Relaxed structures: Ti4Nb3N7

One point defect at a time was put into Ti4Nb3N7: N vacancy (site 4 of 4); Ti vacancy (site 2 of 2); C interstitial. The perfect cell has 42 atoms. Its lattice was held, and the atoms relaxed.

Ti4Nb3N7 (C2/m), relaxed in r2SCAN:
{"group": "C2/m", "cell": {"a": 10.1, "b": 3.026, "c": 9.228, "beta": 95.1}, "sites": [["N", "2c", 0, 0, 0.5], ["N", "4i", 0.0732, 0.5, 0.7822], ["N", "4i", 0.1499, 0, 0.0735], ["N", "4i", 0.2057, 0.5, 0.3404], ["Nb", "2b", 0, 0.5, 0], ["Nb", "4i", 0.1538, 0.5, 0.5668], ["Ti", "4i", 0.0705, 0, 0.2775], ["Ti", "4i", 0.2101, 0, 0.8598]]}

Ti4Nb3N7 (C2/m), relaxed in PBEsol:
{"group": "C2/m", "cell": {"a": 10.045, "b": 3.011, "c": 9.137, "beta": 95.28}, "sites": [["N", "2c", 0, 0, 0.5], ["N", "4i", 0.0727, 0.5, 0.7832], ["N", "4i", 0.1494, 0, 0.0735], ["N", "4i", 0.2064, 0.5, 0.3436], ["Nb", "2b", 0, 0.5, 0], ["Nb", "4i", 0.1509, 0.5, 0.5691], ["Ti", "4i", 0.0706, 0, 0.2793], ["Ti", "4i", 0.2115, 0, 0.8588]]}

A neutral N vacancy (site 4 of 4) in Ti4Nb3N7 (C2/m), 42-atom cell, relaxed in r2SCAN:
41
Lattice="-5.05 -4.5394 -0.0268 -5.05 4.5394 -0.0268 0.8699 0 -9.1872" pbc="T T T"
Nb -4.156 0 -9.173
N -2.724 -1.53 -8.526
N -2.724 1.53 -8.526
Ti -6.415 -1.565 -7.902
Ti -1.36 0 -7.941
Ti -6.415 1.565 -7.902
N -5.106 -3.03 -7.231
N -5.159 0 -7.227
N -5.106 3.03 -7.231
Ti -3.729 -1.487 -6.7
Ti -3.729 1.487 -6.7
Ti -8.793 0 -6.564
N -7.465 -1.502 -6.109
N -2.396 0 -6.083
N -7.465 1.502 -6.109
Nb -6.117 -3.009 -5.258
Nb -6.117 3.009 -5.258
Nb -6.078 0 -5.25
N -4.606 -1.516 -4.617
N 0.402 0 -4.588
N -4.606 1.516 -4.617
Nb -3.139 -3.044 -4
Nb -3.105 0 -3.986
Nb -3.139 3.044 -4
N -6.811 0 -3.186
N -1.783 -1.509 -3.147
N -1.783 1.509 -3.147
Ti -5.533 -1.537 -2.624
Ti -5.533 1.537 -2.624
Ti -0.443 0 -2.465
N -4.101 -3.015 -2.022
N -4.133 0 -2.01
N -4.101 3.015 -2.022
Ti -7.789 0 -1.404
Ti -2.816 -1.528 -1.279
Ti -2.816 1.528 -1.279
N -6.478 -1.509 -0.696
N -1.481 0 -0.687
N -6.478 1.509 -0.696
Nb -5.053 -3.048 -0.045
Nb -5.053 3.048 -0.045

A neutral N vacancy (site 4 of 4) in Ti4Nb3N7 (C2/m), 42-atom cell, relaxed in PBEsol:
41
Lattice="-5.0225 -4.5169 -0.0199 -5.0225 4.5169 -0.0199 0.8773 0 -9.0943" pbc="T T T"
Nb -4.129 0 -9.079
N -2.703 -1.525 -8.436
N -2.703 1.525 -8.436
Ti -6.366 -1.564 -7.798
Ti -1.365 0 -7.849
Ti -6.366 1.564 -7.798
N -5.059 -3.02 -7.16
N -5.105 0 -7.161
N -5.059 3.02 -7.16
Ti -3.699 -1.485 -6.594
Ti -3.699 1.485 -6.594
Ti -8.745 0 -6.471
N -7.412 -1.497 -6.008
N -2.371 0 -5.986
N -7.412 1.497 -6.008
Nb -6.045 -2.998 -5.217
Nb -6.012 0 -5.226
Nb -6.045 2.998 -5.217
N -4.578 -1.507 -4.564
N -4.578 1.507 -4.564
N 0.401 0 -4.534
Nb -3.148 -3.022 -3.932
Nb -3.12 0 -3.916
Nb -3.148 3.022 -3.932
N -6.77 0 -3.186
N -1.771 -1.505 -3.143
N -1.771 1.505 -3.143
Ti -5.49 -1.528 -2.589
Ti -5.49 1.528 -2.589
Ti -0.444 0 -2.477
N -4.081 -3.007 -1.978
N -4.113 0 -1.973
N -4.081 3.007 -1.978
Ti -7.728 0 -1.405
Ti -2.772 -1.506 -1.278
Ti -2.772 1.506 -1.278
N -6.457 -1.492 -0.679
N -1.448 0 -0.675
N -6.457 1.492 -0.679
Nb -5.048 -2.997 -0.047
Nb -5.048 2.997 -0.047

A neutral Ti vacancy (site 2 of 2) in Ti4Nb3N7 (C2/m), 42-atom cell, relaxed in r2SCAN:
41
Lattice="-5.05 -4.5394 -0.0268 -5.05 4.5394 -0.0268 0.8699 0 -9.1872" pbc="T T T"
Nb -4.258 -3.133 -9.192
Nb -4.128 0 -9.178
Nb -4.258 3.133 -9.192
N -2.824 -1.569 -8.563
N -2.824 1.569 -8.563
N -7.757 0 -8.537
Ti -6.447 -1.613 -7.924
Ti -6.447 1.613 -7.924
N -5.063 -2.947 -7.22
N -5.097 0 -7.217
N -5.063 2.947 -7.22
Ti -8.85 0 -6.789
Ti -3.612 -1.443 -6.627
Ti -3.612 1.443 -6.627
N -7.444 -1.499 -6.076
N -2.339 0 -6.072
N -7.444 1.499 -6.076
Nb -6.087 -3.067 -5.292
Nb -6.087 3.067 -5.292
Nb -6.085 0 -5.223
N -9.626 0 -4.679
N -4.602 -1.526 -4.624
N -4.602 1.526 -4.624
Nb -3.099 -3.036 -3.975
Nb -3.138 0 -3.991
Nb -3.099 3.036 -3.975
N -1.789 -1.514 -3.162
N -1.789 1.514 -3.162
N -6.849 0 -3.133
Ti -0.489 0 -2.688
Ti -5.543 -1.503 -2.622
Ti -5.543 1.503 -2.622
N -4.145 -3.019 -1.993
N -4.133 0 -1.999
N -4.145 3.019 -1.993
Ti -7.92 0 -1.293
Ti -2.77 -1.48 -1.24
Ti -2.77 1.48 -1.24
N -1.461 0 -0.754
N -6.476 -1.514 -0.694
N -6.476 1.514 -0.694

A neutral Ti vacancy (site 2 of 2) in Ti4Nb3N7 (C2/m), 42-atom cell, relaxed in PBEsol:
41
Lattice="-5.0225 -4.5169 -0.0199 -5.0225 4.5169 -0.0199 0.8773 0 -9.0943" pbc="T T T"
Nb -4.214 -3.082 -9.097
Nb -4.106 0 -9.076
Nb -4.214 3.082 -9.097
N -2.779 -1.541 -8.461
N -7.721 0 -8.453
N -2.779 1.541 -8.461
Ti -6.425 -1.592 -7.833
Ti -6.425 1.592 -7.833
N -5.03 -2.95 -7.149
N -5.061 0 -7.143
N -5.03 2.95 -7.149
Ti -8.786 0 -6.658
Ti -3.586 -1.446 -6.547
Ti -3.586 1.446 -6.547
N -7.398 -1.487 -5.974
N -2.315 0 -5.961
N -7.398 1.487 -5.974
Nb -6.015 -3.037 -5.262
Nb -6.015 3.037 -5.262
Nb -6.016 0 -5.187
N -4.572 -1.523 -4.578
N -9.576 0 -4.626
N -4.572 1.523 -4.578
Nb -3.127 -3.02 -3.896
Nb -3.165 0 -3.906
Nb -3.127 3.02 -3.896
N -1.776 -1.494 -3.161
N -1.776 1.494 -3.161
N -6.798 0 -3.136
Ti -5.506 -1.51 -2.611
Ti -0.452 0 -2.618
Ti -5.506 1.51 -2.611
N -4.123 -2.999 -1.958
N -4.121 0 -1.953
N -4.123 2.999 -1.958
Ti -7.814 0 -1.305
Ti -2.745 -1.485 -1.242
Ti -2.745 1.485 -1.242
N -6.442 -1.507 -0.684
N -1.449 0 -0.729
N -6.442 1.507 -0.684

A neutral C interstitial in Ti4Nb3N7 (C2/m), 42-atom cell, relaxed in r2SCAN:
43
Lattice="-5.05 -4.5394 -0.0268 -5.05 4.5394 -0.0268 0.8699 0 -9.1872" pbc="T T T"
Nb -4.176 -2.912 -9.185
N -2.742 -1.452 -8.529
N -7.772 0.025 -8.483
N -2.682 1.577 -8.55
Ti -6.405 1.551 -7.99
Ti -6.458 -1.446 -7.911
Ti -1.433 0.01 -7.893
N -5.093 -2.972 -7.251
N -5.112 3.105 -7.259
N -5.101 0.028 -7.24
Ti -3.736 1.578 -6.751
Ti -3.68 -1.478 -6.592
Ti -8.751 0.032 -6.643
N -7.433 1.551 -6.163
N -7.462 -1.486 -6.096
N -2.418 0.069 -6.069
Nb -6.101 -2.98 -5.288
Nb -6.118 0.066 -5.295
Nb -6.096 3.051 -5.316
N -4.598 -4.501 -4.65
N -4.636 -1.44 -4.677
N -4.62 1.558 -4.664
Nb -3.102 -2.893 -4.058
Nb -3.148 0.06 -4.022
Nb -3.112 3.03 -3.995
N -1.768 -1.486 -3.204
N -6.891 0.075 -3.231
N -1.781 1.552 -3.164
Ti -0.546 -0.011 -2.844
Ti -5.528 -1.43 -2.745
Ti -5.508 1.498 -2.628
C -4.082 -2.767 -2.092
N -4.104 2.854 -2.071
N -4.126 0.037 -2.039
N -4.388 -3.969 -1.552
Ti -2.752 -1.393 -1.334
Ti -7.646 0.012 -1.318
Ti -2.779 1.509 -1.286
N -6.485 1.584 -0.76
N -6.45 -1.47 -0.717
N -1.499 0.044 -0.6
Nb -5.021 0.098 -0.026
Nb -5.051 3.027 -0.038

A neutral C interstitial in Ti4Nb3N7 (C2/m), 42-atom cell, relaxed in PBEsol:
43
Lattice="-5.0225 -4.5169 -0.0199 -5.0225 4.5169 -0.0199 0.8773 0 -9.0943" pbc="T T T"
N -2.695 -1.455 -8.424
N -7.722 0.005 -8.444
N -2.668 1.543 -8.446
Ti -6.385 -1.474 -7.799
Ti -1.361 0.026 -7.787
Ti -6.396 1.542 -7.838
N -5.025 -2.977 -7.199
N -5.063 0.022 -7.163
N -5.06 3.053 -7.168
Ti -3.674 -1.471 -6.569
Ti -8.693 0.022 -6.586
Ti -3.702 1.538 -6.63
N -7.408 -1.487 -5.994
N -2.385 0.052 -5.983
N -7.423 1.542 -5.992
Nb -6.045 3.043 -5.263
Nb -6.037 -2.973 -5.229
Nb -6.047 0.051 -5.245
N -4.613 -1.441 -4.629
N 0.413 0.007 -4.595
N -4.598 1.545 -4.596
Nb -3.195 -2.967 -3.933
Nb -3.164 0.044 -3.947
Nb -3.15 3.031 -3.93
N -1.82 -1.524 -3.198
N -6.874 0.092 -3.203
N -1.793 1.541 -3.158
Ti -5.616 -1.389 -2.746
Ti -0.622 -0.05 -2.726
Ti -5.508 1.501 -2.611
N -4.101 -3.777 -1.971
C -4.105 -2.438 -2.011
N -4.109 0.079 -1.996
N -4.112 2.905 -1.992
Ti -2.754 1.515 -1.283
Ti -2.635 -1.367 -1.205
Ti -7.595 -0.058 -1.182
N -6.387 -1.513 -0.674
N -1.363 0.074 -0.66
N -6.453 1.545 -0.703
Nb -4.97 -2.98 -0.118
Nb -4.987 0.058 -0.021
Nb -5.014 3.007 -0.031
